Relaxed structures: Cu2SnGeO6

Biaxial strain was applied to Cu2SnGeO6 in the (001) plane. Positive strain is tensile. Indices refer to the conventional cell of the ordered crystal (Pmm2). The atoms and the rest of the lattice relaxed, so that the only stress is the imposed one.

Cu2SnGeO6 (Pmm2), -0.5% biaxial strain in the (001) plane, relaxed in r2SCAN+D3(BJ) (VASP):
{"group": "Pmm2", "cell": {"a": 3.061, "b": 7.739, "c": 4.979}, "sites": [["Cu", "2g", 0, 0.2547, 0.0114], ["Ge", "1d", 0.5, 0.5, 0.4573], ["O", "1a", 0, 0, 0.2857], ["O", "1b", 0, 0.5, 0.6429], ["O", "2h", 0.5, 0.1941, 0.789], ["O", "2h", 0.5, 0.3178, 0.2418], ["Sn", "1c", 0.5, 0, 0.5295]]}

Cu2SnGeO6 (Pmm2), -0.5% biaxial strain in the (001) plane, relaxed in rev-vdW-DF2 (VASP):
{"group": "Pmm2", "cell": {"a": 3.081, "b": 7.878, "c": 5.031}, "sites": [["Cu", "2g", 0, 0.2543, 0.0122], ["Ge", "1d", 0.5, 0.5, 0.4522], ["O", "1a", 0, 0, 0.2888], ["O", "1b", 0, 0.5, 0.6398], ["O", "2h", 0.5, 0.1949, 0.7906], ["O", "2h", 0.5, 0.3179, 0.2394], ["Sn", "1c", 0.5, 0, 0.5346]]}

Cu2SnGeO6 (Pmm2), -1% biaxial strain in the (001) plane, relaxed in r2SCAN+D3(BJ) (VASP):
{"group": "Pmm2", "cell": {"a": 3.046, "b": 7.701, "c": 4.997}, "sites": [["Cu", "2g", 0, 0.2546, 0.0114], ["Ge", "1d", 0.5, 0.5, 0.4581], ["O", "1a", 0, 0, 0.2841], ["O", "1b", 0, 0.5, 0.6441], ["O", "2h", 0.5, 0.1946, 0.7883], ["O", "2h", 0.5, 0.3172, 0.2427], ["Sn", "1c", 0.5, 0, 0.5287]]}

Cu2SnGeO6 (Pmm2), -1% biaxial strain in the (001) plane, relaxed in rev-vdW-DF2 (VASP):
{"group": "Pmm2", "cell": {"a": 3.066, "b": 7.839, "c": 5.051}, "sites": [["Cu", "2g", 0, 0.2541, 0.0123], ["Ge", "1d", 0.5, 0.5, 0.4528], ["O", "1a", 0, 0, 0.2875], ["O", "1b", 0, 0.5, 0.6406], ["O", "2h", 0.5, 0.1954, 0.7901], ["O", "2h", 0.5, 0.3172, 0.2403], ["Sn", "1c", 0.5, 0, 0.5339]]}

Cu2SnGeO6 (Pmm2), -1.5% biaxial strain in the (001) plane, relaxed in r2SCAN+D3(BJ) (VASP):
{"group": "Pmm2", "cell": {"a": 3.031, "b": 7.662, "c": 5.016}, "sites": [["Cu", "2g", 0, 0.2545, 0.0114], ["Ge", "1d", 0.5, 0.5, 0.4588], ["O", "1a", 0, 0, 0.2827], ["O", "1b", 0, 0.5, 0.6452], ["O", "2h", 0.5, 0.1951, 0.7877], ["O", "2h", 0.5, 0.3166, 0.2436], ["Sn", "1c", 0.5, 0, 0.5279]]}

Cu2SnGeO6 (Pmm2), -1.5% biaxial strain in the (001) plane, relaxed in rev-vdW-DF2 (VASP):
{"group": "Pmm2", "cell": {"a": 3.05, "b": 7.799, "c": 5.07}, "sites": [["Cu", "2g", 0, 0.2539, 0.0123], ["Ge", "1d", 0.5, 0.5, 0.4534], ["O", "1a", 0, 0, 0.286], ["O", "1b", 0, 0.5, 0.6416], ["O", "2h", 0.5, 0.1958, 0.7895], ["O", "2h", 0.5, 0.3166, 0.2412], ["Sn", "1c", 0.5, 0, 0.5331]]}

Cu2SnGeO6 (Pmm2), -1.5% biaxial strain in the (001) plane, other dimensions held, relaxed in r2SCAN+D3(BJ) (VASP):
{"group": "Pmm2", "cell": {"a": 3.031, "b": 7.662, "c": 4.959}, "sites": [["Cu", "2g", 0, 0.2556, 0.0108], ["Ge", "1d", 0.5, 0.5, 0.4633], ["O", "1a", 0, 0, 0.2766], ["O", "1b", 0, 0.5, 0.6522], ["O", "2h", 0.5, 0.1953, 0.7859], ["O", "2h", 0.5, 0.3171, 0.2451], ["Sn", "1c", 0.5, 0, 0.5243]]}

Cu2SnGeO6 (Pmm2), -1.5% biaxial strain in the (001) plane, other dimensions held, relaxed in rev-vdW-DF2 (VASP):
{"group": "Pmm2", "cell": {"a": 3.05, "b": 7.799, "c": 5.01}, "sites": [["Cu", "2g", 0, 0.2549, 0.0117], ["Ge", "1d", 0.5, 0.5, 0.4585], ["O", "1a", 0, 0, 0.2792], ["O", "1b", 0, 0.5, 0.6493], ["O", "2h", 0.5, 0.1961, 0.7873], ["O", "2h", 0.5, 0.3171, 0.243], ["Sn", "1c", 0.5, 0, 0.5291]]}
